Relaxed structures: Nb2Mo2CN3

In Nb2Mo2CN3, every Mo atom was replaced by Ti, V or Ru. Each began in the structure of Nb2Mo2CN3, and the atoms and the lattice relaxed within its symmetry.

Nb2Mo2CN3 (P2/m), relaxed in vdW-DF3-opt2 (Quantum ESPRESSO):
{"group": "P2/m", "cell": {"a": 5.105, "b": 2.946, "c": 5.494, "beta": 90.47}, "sites": [["C", "1a", 0, 0, 0], ["Mo", "2n", 0.164, 0.5, 0.2461], ["N", "1c", 0, 0, 0.5], ["N", "1e", 0.5, 0.5, 0], ["N", "1h", 0.5, 0.5, 0.5], ["Nb", "2m", 0.3335, 0, 0.75]]}

Nb2Ti2CN3 (P2/m), relaxed in PBEsol (our DFT code):
{"group": "P2/m", "cell": {"a": 5.144, "b": 2.98, "c": 5.244, "beta": 90.12}, "sites": [["C", "1a", 0, 0, 0], ["N", "1c", 0, 0, 0.5], ["N", "1e", 0.5, 0.5, 0], ["N", "1h", 0.5, 0.5, 0.5], ["Nb", "2m", 0.3287, 0, 0.2476], ["Ti", "2n", 0.1637, 0.5, 0.7526]]}

Nb2V2CN3 (P2/m), relaxed in PBEsol (our DFT code):
{"group": "P2/m", "cell": {"a": 5.005, "b": 2.9, "c": 5.284, "beta": 90.73}, "sites": [["C", "1a", 0, 0, 0], ["N", "1c", 0, 0, 0.5], ["N", "1e", 0.5, 0.5, 0], ["N", "1h", 0.5, 0.5, 0.5], ["Nb", "2m", 0.3324, 0, 0.749], ["V", "2n", 0.1589, 0.5, 0.2442]]}

Nb2V2CN3 (P2/m), relaxed in vdW-DF3-opt2 (Quantum ESPRESSO):
{"group": "P2/m", "cell": {"a": 5.026, "b": 2.913, "c": 5.322, "beta": 90.71}, "sites": [["C", "1a", 0, 0, 0], ["N", "1c", 0, 0, 0.5], ["N", "1e", 0.5, 0.5, 0], ["N", "1h", 0.5, 0.5, 0.5], ["Nb", "2m", 0.3321, 0, 0.7491], ["V", "2n", 0.1587, 0.5, 0.244]]}

Nb2Ru2CN3 (P2/m), unstable to distortion according to a learned potential, relaxed in PBEsol (our DFT code):
{"group": "P2/m", "cell": {"a": 5.058, "b": 2.953, "c": 5.444, "beta": 93.67}, "sites": [["C", "1a", 0, 0, 0], ["N", "1c", 0, 0, 0.5], ["N", "1e", 0.5, 0.5, 0], ["N", "1h", 0.5, 0.5, 0.5], ["Nb", "2m", 0.3369, 0, 0.7437], ["Ru", "2n", 0.1538, 0.5, 0.2286]]}

Nb2Ti2CN3 (P2/m), held on the lattice of Nb2Mo2CN3, relaxed in r2SCAN (our DFT code):
{"group": "P2/m", "cell": {"a": 5.104, "b": 2.945, "c": 5.518, "beta": 90.44}, "sites": [["C", "1a", 0, 0, 0], ["N", "1c", 0, 0, 0.5], ["N", "1e", 0.5, 0.5, 0], ["N", "1h", 0.5, 0.5, 0.5], ["Nb", "2m", 0.3258, 0, 0.752], ["Ti", "2n", 0.1632, 0.5, 0.2441]]}

Nb2Ti2CN3 (P2/m), held on the lattice of Nb2Mo2CN3, relaxed in PBEsol (our DFT code):
{"group": "P2/m", "cell": {"a": 5.084, "b": 2.934, "c": 5.451, "beta": 90.49}, "sites": [["C", "1a", 0, 0, 0], ["N", "1c", 0, 0, 0.5], ["N", "1e", 0.5, 0.5, 0], ["N", "1h", 0.5, 0.5, 0.5], ["Nb", "2m", 0.3274, 0, 0.7519], ["Ti", "2n", 0.1645, 0.5, 0.2455]]}
